Relaxed structures: Ba2IrZnSe6

In Ba2IrZnSe6, every Ir atom was replaced by Co or Rh. Each began in the structure of Ba2IrZnSe6, and the atoms and the lattice relaxed within its symmetry.

Ba2IrZnSe6 (Fm-3m), unstable to distortion according to a learned potential, relaxed in r2SCAN (VASP):
{"group": "Fm-3m", "cell": {"a": 10.103}, "sites": [["Ba", "8c", 0.25, 0.25, 0.25], ["Ir", "4b", 0, 0, 0.5], ["Se", "24e", 0, 0, 0.253], ["Zn", "4a", 0, 0, 0]]}

Ba2IrZnSe6 (Fm-3m), unstable to distortion according to a learned potential, relaxed in SOGGA11 (VASP):
{"group": "Fm-3m", "cell": {"a": 10.041}, "sites": [["Ba", "8c", 0.25, 0.25, 0.25], ["Ir", "4b", 0, 0, 0.5], ["Se", "24e", 0, 0, 0.253], ["Zn", "4a", 0, 0, 0]]}

Ba2CoZnSe6 (Fm-3m), spin-polarized, unstable to distortion according to a learned potential, relaxed in PBEsol (GPAW):
{"group": "Fm-3m", "cell": {"a": 9.819}, "sites": [["Ba", "8c", 0.25, 0.25, 0.25], ["Co", "4b", 0, 0, 0.5], ["Se", "24e", 0, 0, 0.2577], ["Zn", "4a", 0, 0, 0]]}

Ba2CoZnSe6 (Fm-3m), spin-polarized, unstable to distortion according to a learned potential, relaxed in SOGGA11 (VASP):
{"group": "Fm-3m", "cell": {"a": 9.876}, "sites": [["Ba", "8c", 0.25, 0.25, 0.25], ["Co", "4b", 0, 0, 0.5], ["Se", "24e", 0, 0, 0.2576], ["Zn", "4a", 0, 0, 0]]}

Ba2RhZnSe6 (Fm-3m), spin-polarized, unstable to distortion according to a learned potential, relaxed in PBEsol (GPAW):
{"group": "Fm-3m", "cell": {"a": 9.968}, "sites": [["Ba", "8c", 0.25, 0.25, 0.25], ["Rh", "4b", 0, 0, 0.5], ["Se", "24e", 0, 0, 0.2522], ["Zn", "4a", 0, 0, 0]]}

Ba2RhZnSe6 (Fm-3m), spin-polarized, unstable to distortion according to a learned potential, relaxed in SOGGA11 (VASP) (doubtful):
{"group": "Fm-3m", "cell": {"a": 10.008}, "sites": [["Ba", "8c", 0.25, 0.25, 0.25], ["Rh", "4b", 0, 0, 0.5], ["Se", "24e", 0, 0, 0.2532], ["Zn", "4a", 0, 0, 0]]}
